Magnetic moments of Co3Cu2Si (P4332)

The starting structure is that of Li2Pt3B (P4332), with Pt replaced by Co, B replaced by Si, and Li replaced by Cu.

Method
VASP relaxed the atoms and the lattice in PBE, with PBE PAW potentials (Si, Co, Cu), a 520 eV cutoff, Gaussian smearing of 0.1 eV and 4×4×4 k-points along the computed cell's own vectors. The spins are collinear and spin–orbit coupling is left out, so no moment has an orbital part. An atom's moment is the part within a sphere round it, so the atoms' moments needn't add up to the cell's. In a test, such moments on V to Ni lay typically 0.2 to 0.4 μB from measured ordered moments. In a test, a search of spin orders like the one below ended with antiparallel spins for three in four known antiferromagnets, and with parallel ones for seven in eight ferromagnets.

Computing times, on virtual CPUs of a shared server
Method | k-points | Work | Runs | Total CPU time
PBE (VASP) | 4×4×4 | 1 cell of 24 atoms, relaxed | 4 | 13 h
A total includes any relaxation, mostly from another method's geometry, and further runs for band edges, spin states, other properties or references, whose cells and meshes can differ.

The PBE formation energy is against the pure elements, each relaxed by the same method, and has no fitted corrections. In a test on known compounds, such values lay typically 0.05 eV per atom from measured enthalpies, and over 0.18 in one case of ten. It doesn't show whether the crystal is stable against other compounds.

Results
Property | Method and value
Net spin moment of the 24-atom cell | PBE gives 14.39 μB
Formation energy | PBE gives 0.013 eV/atom
Volume | PBE gives 11.86 Å³ per atom

In PBE the state given has parallel spins, and no gap or one of under 0.1 eV. Its spins started with sizes of 2.5 μB on Co. The crystal was first relaxed from a start with parallel spins, and two other patterns of signs were then tried at that geometry. The first state is the one given. The nearest other had antiparallel spins that cancel, and lay 102 meV per atom of Co above it. An order that wasn't tried may lie lower. The relaxation kept the symmetry of the atoms and their starting spins. Any distortions of under 0.02 Å were then averaged out.

Structure
The crystal is cubic, P4332 (No. 212), with a = 6.578 Å. These and the sites are of the conventional cell, and the computed one has 24 atoms.

Element | Site | Position | Spin moment in PBE (μB)
Si | 4b | 0.1250, 0.8750, 0.3750 | −0.02
Co | 12d | 0.1217, 0.6250, 0.1283 | 1.23
Cu | 8c | 0.2547, 0.2547, 0.2547 | 0.01